Computed properties of MgSrO4 (I422)

MgSrO4 was derived from BaSrO4 (I422; itself made from SrS2 by substitution) by replacing Ba by Mg.

Method
We optimised the atoms and lattice with plane-wave PBEsol in GPAW, keeping the symmetry. We then ran G0W0@PBE (VASP) on the result. For comparison we relaxed it with the machine-learned potential MACE-MPA-0.

Computing times, on virtual CPUs of a shared Intel Xeon (Granite Rapids) server
Method | k-points | One run
PBEsol (GPAW) | 7×7×7 | not given
r2SCAN (our DFT code) | 7×7×7 | 52 s on 1 CPU
HSE06 (our DFT code) | 4×4×4 | 30 s on 1 CPU
G0W0@PBE (VASP) | 3×3×3 | not given
MACE-MPA-0 | n/a | under 1 s on 1 CPU
One run is the wall time to compute the 6-atom cell from scratch, at fixed geometry with those k-points, plus any analysis of its bands, orbitals and charges, which differs between methods.

A machine-learned potential finds that this structure, once disturbed, distorts and gains at least 174 meV per atom. The G0W0@PBE gap is rough, as its k-mesh is coarse. In PBEsol, the conduction edge lies off the points of symmetry and was only roughly located, which at times puts the electron mass 10% or more off.

Structure
The crystal is tetragonal (I422). Its primitive cell in JSON:
{"lattice_angstrom": [[-2.3749, 2.3749, 3.0526], [2.3749, -2.3749, 3.0526], [2.3749, 2.3749, -3.0526]], "species": ["O", "O", "O", "O", "Sr", "Mg"], "fractional": [[0.1401, 0.6401, 0.2803], [0.6401, 0.3599, 0.5], [0.3599, 0.8599, 0.7197], [0.8599, 0.1401, 0.5], [0.5, 0.5, 0.0], [0.0, 0.0, 0.0]]}

Stability
At 0 K, PBEsol in the program Quantum ESPRESSO finds it unstable, with imaginary vibration at the zone centre (down to 126i cm⁻¹).

Properties
Property | Method and value
Band gap (eV) | PBEsol gives 2.51, G0W0@PBE gives 4.67
Formation energy (eV/atom) | PBEsol gives −1.540, MACE-MPA-0 gives −1.626
Volume per atom (Å³) | PBEsol gives 11.48, MACE-MPA-0 gives 11.95
Harmonic-mean electron mass (m_e) | PBEsol gives 0.866
Harmonic-mean hole mass (m_e) | PBEsol gives 1.41
Highest TO phonon at Γ (cm⁻¹) | MACE-MPA-0 gives 791

In PBEsol the gap is indirect; the valence edge is mainly O p.